Orthorhombic Hf4TeS from first principles

This crystal was built from Hf4SeS (P-6m2) by replacing Se by Te, then rearranging the S and Te atoms into a pattern of space group Amm2.

How was it computed?
r2SCAN: meta-GGA DFT (our DFT code), gave the structure
HSE06: hybrid DFT (our DFT code), at the r2SCAN geometry
PBEsol: plane-wave DFT (our DFT code), relaxed for itself

Computing times, on virtual CPUs of a shared AMD EPYC server
Method | k-points | One run
r2SCAN (our DFT code) | 5×5×3 | 3.5 min on 2 CPUs
r2SCAN (VASP) | 5×5×3 | not given
PBEsol (our DFT code) | 5×5×3 | 2.3 min on 2 CPUs
r2SCAN-L (VASP) | 5×5×3 | not given
r2SCAN+SOC (our DFT code) | 5×5×3 | 2.5 min on 12 CPUs
HSE06 (our DFT code) | 5×5×3 | 2 min on 16 CPUs
One run is the wall time to compute the 24-atom cell from scratch, at fixed geometry with those k-points, plus any analysis of its bands, orbitals and charges, which differs between methods.

The formation energy's elemental references include the S8 molecule. HSE06 tends to make a metal's bands too wide and its moments too large, so a GGA is often nearer to measurement. The density of states is a broadened average over interpolated bands, and can be 20% or more from the value at the Fermi level itself.

Where are the atoms?
The crystal is orthorhombic, Amm2 (No. 38), with a = 12.311 Å, b = 6.955 Å, c = 12.049 Å. Its sites are S 2b (1/2, 0, 0.1654), 4e (1/2, 0.254, 0.4171), 2a (0, 0, 0.1668); Te 2b (1/2, 0, 0.6691), 4d (0, 0.246, 0.4158), 2a (0, 0, 0.6651); Hf 8f (0.1643, 0.240, 0.2465), 4c (0.1707, 0, 0.4993), 4c (0.1591, 0, 0.0070), 4c (0.3572, 0, 0.3331), 8f (0.3502, 0.238, 0.0797), 4c (0.3455, 0, 0.8412).

What is known of its stability?
At 0 K, the machine-learned potential PET-OMAD-S finds no imaginary vibration at the zone centre. In r2SCAN another ordering, of space group P-6m2, lies 38 meV/atom lower.

What does the calculation predict?
Property | Method and value
Formation energy (eV/atom) | r2SCAN gives −0.781, PBEsol gives −0.735
Volume per atom (Å³) | r2SCAN gives 21.49, PBEsol gives 20.84
Density of states within 0.4 eV of E_F (states/eV per atom) | r2SCAN gives 0.42, HSE06 gives 0.34, PBEsol gives 0.45

It has no band gap in r2SCAN, and the states at the Fermi level are mainly Hf d. It has none in HSE06 either.